Crystal record: Gd2Ru3Ge5 (Ibam)

The starting structure is that of La2Ru3Ge5 (Ibam), with La replaced by Gd.

VASP relaxed the atoms and the lattice in PBE+U, with PBE PAW potentials (Ge_d, Ru_pv, Gd), a 520 eV cutoff, Gaussian smearing of 0.1 eV, U = 6 eV on Gd f and 5×5×5 k-points along the computed cell's own vectors. The spins are collinear and spin–orbit coupling is left out, so no moment has an orbital part. An atom's moment is the part within a sphere round it, so the atoms' moments needn't add up to the cell's. In a test, a search of spin orders like the one below ended with antiparallel spins for three in four known antiferromagnets, and with parallel ones for seven in eight ferromagnets.

Computing times, on virtual CPUs of a shared Intel Xeon server
Method | k-points | Work | Runs | Total CPU time
PBE+U (VASP) | 5×5×5 | 1 cell of 20 atoms, relaxed | 6 | 30 h
A total includes any relaxation, mostly from another method's geometry, and further runs for band edges, spin states, other properties or references, whose cells and meshes can differ.

The PBE+U formation energy is against the pure elements, each relaxed by the same method, and has no fitted corrections. In a test on known compounds, such values lay typically 0.05 eV per atom from measured enthalpies, and over 0.18 in one case of ten. It doesn't show whether the crystal is stable against other compounds.

The crystal is orthorhombic (Ibam). Its 20-atom cell in JSON:
{"lattice_angstrom": [[-4.9655, 6.2638, 2.9072], [4.9655, -6.2638, 2.9072], [4.9655, 6.2638, -2.9072]], "species": ["Ge", "Ge", "Ge", "Ge", "Ge", "Ge", "Ge", "Ge", "Ge", "Ge", "Ru", "Ru", "Ru", "Ru", "Ru", "Ru", "Gd", "Gd", "Gd", "Gd"], "fractional": [[0.5881, 0.1747, 0.7629], [0.4577, 0.75, 0.7077], [0.0423, 0.75, 0.2923], [0.9119, 0.6747, 0.5866], [0.25, 0.25, 0.0], [0.4119, 0.8253, 0.2371], [0.0881, 0.3253, 0.4134], [0.9577, 0.25, 0.7077], [0.5423, 0.25, 0.2923], [0.75, 0.75, 0.0], [0.647, 0.4084, 0.0554], [0.853, 0.9084, 0.7614], [0.353, 0.5916, 0.9446], [0.147, 0.0916, 0.2386], [0.75, 0.25, 0.5], [0.25, 0.75, 0.5], [0.6391, 0.7312, 0.3703], [0.1391, 0.7688, 0.9079], [0.8609, 0.2312, 0.0921], [0.3609, 0.2688, 0.6297]]}

Spin moments in μB, in the same order of atoms:
PBE+U: 0.00 0.00 0.00 0.00 0.00 0.00 0.00 0.00 0.00 0.00 0.04 −0.04 0.04 −0.04 0.00 0.00 6.90 −6.90 −6.90 6.90

Net spin moment of the 20-atom cell: PBE+U gives 0.00 μB
Formation energy: PBE+U gives −0.606 eV/atom
Volume: PBE+U gives 18.08 Å³ per atom

In PBE+U the state given has antiparallel spins that cancel, and no gap or one of under 0.1 eV. Its spins started with sizes of 7 μB on Gd. The crystal was first relaxed from a start with parallel spins, and two other patterns of signs were then tried at that geometry. The lower lay 4 meV per atom of Gd below the first state, so it was relaxed in its turn and is the one given. The first had parallel spins, with a net moment of 28.13 μB for this cell. So small a difference leaves the true order open. The relaxation kept the symmetry of the atoms and their starting spins. Any distortions of under 0.02 Å were then averaged out.